Relaxed structures: GeO2

In GeO2, one Ge atom in 8 was replaced by Cu or Se. All runs used one cell of 24 atoms, in which the atoms and the lattice relaxed.

Cu substituting for Ge in GeO2 (Pbcn), 1 in 8, spin-polarized, relaxed in r2SCAN:
24
Lattice="-4.3011 0 -4.7626 4.3248 0 -4.7839 4.313 -5.3509 -0.0107" pbc="T T T"
Ge 2.177 -3.501 -8.359
Ge 0.032 -0.839 -8.35
O 3.312 -4.763 -7.56
O 3.174 -2.069 -7.54
O 1.178 -3.288 -6.78
O 1.051 -0.625 -6.803
Cu 4.328 -4.545 -5.977
Ge 2.178 -1.846 -5.953
O -1.148 -3.288 -5.153
O 3.331 -0.601 -5.158
O 3.159 -3.242 -5.117
O -1.021 -0.625 -5.13
O 5.344 -4.763 -4.394
O 1.005 -4.742 -4.396
O 1.151 -2.054 -4.4
O 5.481 -2.069 -4.414
Ge 2.165 -3.523 -3.585
Ge -0.003 -0.839 -3.583
O 3.326 -4.742 -2.774
O 3.18 -2.054 -2.77
O 1.172 -3.242 -2.053
O 0.999 -0.601 -2.012
Ge 4.316 -4.503 -1.204
Ge 2.152 -1.846 -1.218

Cu substituting for Ge in GeO2 (Pbcn), 1 in 8, spin-polarized, relaxed in PBEsol:
24
Lattice="-4.3183 0 -4.7925 4.3295 0 -4.8026 4.3239 -5.3626 -0.005" pbc="T T T"
Ge 2.172 -3.517 -8.398
Ge 0.016 -0.839 -8.393
O 3.304 -4.782 -7.589
O 3.173 -2.076 -7.574
O 1.171 -3.288 -6.814
O 1.048 -0.612 -6.838
Cu 4.331 -4.557 -6.002
Ge 2.178 -1.851 -5.981
O -1.157 -3.288 -5.18
O -1.034 -0.612 -5.156
O 3.33 -0.597 -5.178
O 3.178 -3.242 -5.133
O 1.005 -4.759 -4.422
O 5.358 -4.782 -4.415
O 1.146 -2.07 -4.425
O 5.489 -2.076 -4.429
Ge 2.166 -3.536 -3.601
Ge -0.002 -0.839 -3.601
O 3.328 -4.759 -2.779
O 3.186 -2.07 -2.776
O 1.154 -3.242 -2.068
O 1.003 -0.597 -2.023
Ge 4.325 -4.511 -1.204
Ge 2.154 -1.851 -1.22

Cu substituting for Ge in GeO2 (Pbcn), 1 in 8, spin-polarized, relaxed in r2SCAN+D3(BJ)-ATM:
24
Lattice="-4.2941 0 -4.7548 4.3174 0 -4.7757 4.3057 -5.3422 -0.0105" pbc="T T T"
Ge 2.173 -3.494 -8.344
Ge 0.032 -0.839 -8.336
O 3.307 -4.754 -7.546
O 3.169 -2.066 -7.527
O 1.175 -3.282 -6.769
O 1.05 -0.623 -6.791
Cu 4.32 -4.538 -5.967
Ge 2.175 -1.843 -5.942
O -1.146 -3.282 -5.144
O 3.155 -3.237 -5.109
O -1.021 -0.623 -5.122
O 3.324 -0.599 -5.149
O 5.334 -4.754 -4.388
O 1.004 -4.735 -4.389
O 1.148 -2.052 -4.393
O 5.471 -2.066 -4.407
Ge 2.162 -3.518 -3.579
Ge -0.003 -0.839 -3.577
O 3.32 -4.735 -2.769
O 3.175 -2.052 -2.766
O 1.168 -3.237 -2.049
O 0.999 -0.599 -2.01
Ge 4.309 -4.495 -1.202
Ge 2.148 -1.843 -1.216

Cu substituting for Ge in GeO2 (Pbcn), 1 in 8, spin-polarized, relaxed in HSE06:
24
Lattice="-4.3016 0 -4.7273 4.3333 0 -4.7556 4.3175 -5.3503 -0.0142" pbc="T T T"
Ge 2.187 -3.477 -8.305
Ge 0.047 -0.853 -8.296
O 3.351 -4.749 -7.486
O 3.177 -2.063 -7.488
O 1.052 -0.627 -6.751
O 1.186 -3.289 -6.746
Cu 4.337 -4.547 -5.941
Ge 2.19 -1.845 -5.903
O -1.146 -3.289 -5.108
O 3.158 -3.252 -5.09
O -1.012 -0.627 -5.103
O 3.338 -0.596 -5.114
O 1.007 -4.745 -4.367
O 5.324 -4.749 -4.396
O 1.157 -2.056 -4.37
O 5.498 -2.063 -4.394
Ge 2.171 -3.529 -3.563
Ge -0.007 -0.853 -3.558
O 3.335 -4.745 -2.759
O 3.184 -2.056 -2.756
O 1.184 -3.252 -2.036
O 1.004 -0.596 -2.013
Ge 4.321 -4.502 -1.2
Ge 2.152 -1.845 -1.223

Cu substituting for Ge in GeO2 (Pbcn), 1 in 8, spin-polarized, relaxed in HISS:
24
Lattice="-4.2712 0 -4.6954 4.3014 0 -4.7224 4.2863 -5.3112 -0.0135" pbc="T T T"
Ge 2.17 -3.451 -8.247
Ge 0.044 -0.849 -8.238
O 3.333 -4.706 -7.432
O 3.151 -2.043 -7.439
O 1.177 -3.268 -6.699
O 1.037 -0.624 -6.698
Cu 4.305 -4.515 -5.9
Ge 2.176 -1.828 -5.862
O -1.139 -3.268 -5.073
O 3.132 -3.238 -5.062
O -0.999 -0.624 -5.074
O 3.314 -0.594 -5.08
O 5.277 -4.706 -4.367
O 5.46 -2.043 -4.36
O 0.997 -4.709 -4.335
O 1.152 -2.038 -4.337
Ge 2.154 -3.508 -3.538
Ge -0.006 -0.849 -3.534
O 3.312 -4.709 -2.742
O 3.157 -2.038 -2.74
O 1.177 -3.238 -2.015
O 0.995 -0.594 -1.997
Ge 4.29 -4.467 -1.191
Ge 2.133 -1.828 -1.215

Se substituting for Ge in GeO2 (Pbcn), 1 in 8, relaxed in r2SCAN:
24
Lattice="-4.3429 0 -4.8197 4.3945 0 -4.8664 4.3687 -5.3629 -0.0233" pbc="T T T"
Ge 2.23 -3.509 -8.487
Ge 0.031 -0.862 -8.549
O 3.362 -4.802 -7.758
O 3.223 -2.083 -7.639
O 1.22 -3.292 -6.881
O 1.053 -0.627 -6.916
Se 4.401 -4.598 -6.077
Ge 2.198 -1.854 -6.035
O 3.38 -0.605 -5.289
O -1.155 -3.292 -5.226
O 3.134 -3.209 -5.157
O -0.989 -0.627 -5.192
O 1.02 -4.753 -4.462
O 5.579 -2.083 -4.516
O 1.148 -2.036 -4.461
O 5.44 -4.802 -4.396
Ge 2.204 -3.502 -3.644
Ge 0.033 -0.862 -3.559
O 3.387 -4.753 -2.826
O 3.26 -2.036 -2.827
O 1.273 -3.209 -2.131
O 1.027 -0.605 -1.999
Ge 2.21 -1.854 -1.253
Ge 4.375 -4.501 -1.234

Se substituting for Ge in GeO2 (Pbcn), 1 in 8, relaxed in PBEsol:
24
Lattice="-4.3554 0 -4.8356 4.4041 0 -4.8796 4.3798 -5.3807 -0.022" pbc="T T T"
Ge 0.031 -0.867 -8.568
Ge 2.232 -3.525 -8.512
O 3.368 -4.821 -7.77
O 3.234 -2.099 -7.658
O 1.218 -3.298 -6.904
O 1.06 -0.624 -6.944
Se 4.41 -4.589 -6.094
Ge 2.2 -1.854 -6.058
O 3.385 -0.601 -5.298
O -1.157 -3.298 -5.24
O 3.157 -3.22 -5.179
O -0.999 -0.624 -5.2
O 1.026 -4.774 -4.477
O 1.152 -2.055 -4.477
O 5.586 -2.099 -4.53
O 5.453 -4.821 -4.418
Ge 2.208 -3.515 -3.654
Ge 0.03 -0.867 -3.576
O 3.39 -4.774 -2.831
O 3.264 -2.055 -2.831
O 1.26 -3.22 -2.129
O 1.031 -0.601 -2.011
Ge 2.216 -1.854 -1.25
Ge 4.386 -4.515 -1.236

Se substituting for Ge in GeO2 (Pbcn), 1 in 8, relaxed in r2SCAN+D3(BJ)-ATM:
24
Lattice="-4.3337 0 -4.8121 4.386 0 -4.8593 4.3599 -5.354 -0.0236" pbc="T T T"
Ge 2.226 -3.503 -8.474
Ge 0.032 -0.861 -8.535
O 3.355 -4.795 -7.747
O 3.219 -2.081 -7.627
O 1.217 -3.287 -6.871
O 1.054 -0.626 -6.907
Se 4.393 -4.585 -6.068
Ge 2.193 -1.85 -6.027
O 3.373 -0.603 -5.281
O -1.152 -3.287 -5.218
O 3.131 -3.203 -5.15
O -0.988 -0.626 -5.182
O 1.02 -4.746 -4.455
O 5.566 -2.081 -4.509
O 1.146 -2.034 -4.454
O 5.43 -4.795 -4.39
Ge 2.2 -3.497 -3.639
Ge 0.033 -0.861 -3.554
O 3.379 -4.746 -2.822
O 3.254 -2.034 -2.823
O 1.268 -3.203 -2.127
O 1.026 -0.603 -1.996
Ge 2.206 -1.85 -1.25
Ge 4.366 -4.493 -1.233

Se substituting for Ge in GeO2 (Pbcn), 1 in 8, relaxed in HSE06:
24
Lattice="-4.3441 0 -4.8108 4.3949 0 -4.8566 4.3695 -5.3494 -0.0229" pbc="T T T"
Ge 2.229 -3.502 -8.47
Ge 0.027 -0.858 -8.54
O 3.368 -4.79 -7.737
O 3.214 -2.07 -7.625
O 1.22 -3.283 -6.87
O 1.04 -0.618 -6.887
Se 4.401 -4.615 -6.065
Ge 2.2 -1.856 -6.016
O 3.382 -0.605 -5.282
O -1.157 -3.283 -5.214
O -0.977 -0.618 -5.197
O 3.12 -3.204 -5.143
O 1.013 -4.741 -4.452
O 5.588 -2.07 -4.505
O 5.435 -4.79 -4.393
O 1.143 -2.024 -4.45
Ge 2.204 -3.49 -3.637
Ge 0.037 -0.858 -3.544
O 3.395 -4.741 -2.821
O 3.264 -2.024 -2.823
O 1.287 -3.204 -2.13
O 1.026 -0.605 -1.991
Ge 2.207 -1.856 -1.257
Ge 4.376 -4.487 -1.231

Se substituting for Ge in GeO2 (Pbcn), 1 in 8, relaxed in HISS:
24
Lattice="-4.318 0 -4.7796 4.3714 0 -4.8277 4.3447 -5.3119 -0.024" pbc="T T T"
Ge 0.027 -0.856 -8.494
Ge 2.219 -3.482 -8.418
O 3.352 -4.758 -7.693
O 3.194 -2.051 -7.58
O 1.215 -3.261 -6.827
O 1.03 -0.609 -6.833
Se 4.378 -4.602 -6.029
Ge 2.191 -1.844 -5.974
O 3.365 -0.601 -5.256
O -1.148 -3.261 -5.182
O -0.964 -0.609 -5.176
O 3.09 -3.179 -5.105
O 5.563 -2.051 -4.477
O 5.405 -4.758 -4.364
O 1.005 -4.707 -4.422
O 1.132 -2.001 -4.422
Ge 2.192 -3.473 -3.615
Ge 0.04 -0.856 -3.515
O 3.38 -4.707 -2.807
O 3.253 -2.001 -2.808
O 1.295 -3.179 -2.124
O 1.02 -0.601 -1.974
Ge 2.194 -1.844 -1.255
Ge 4.351 -4.45 -1.225
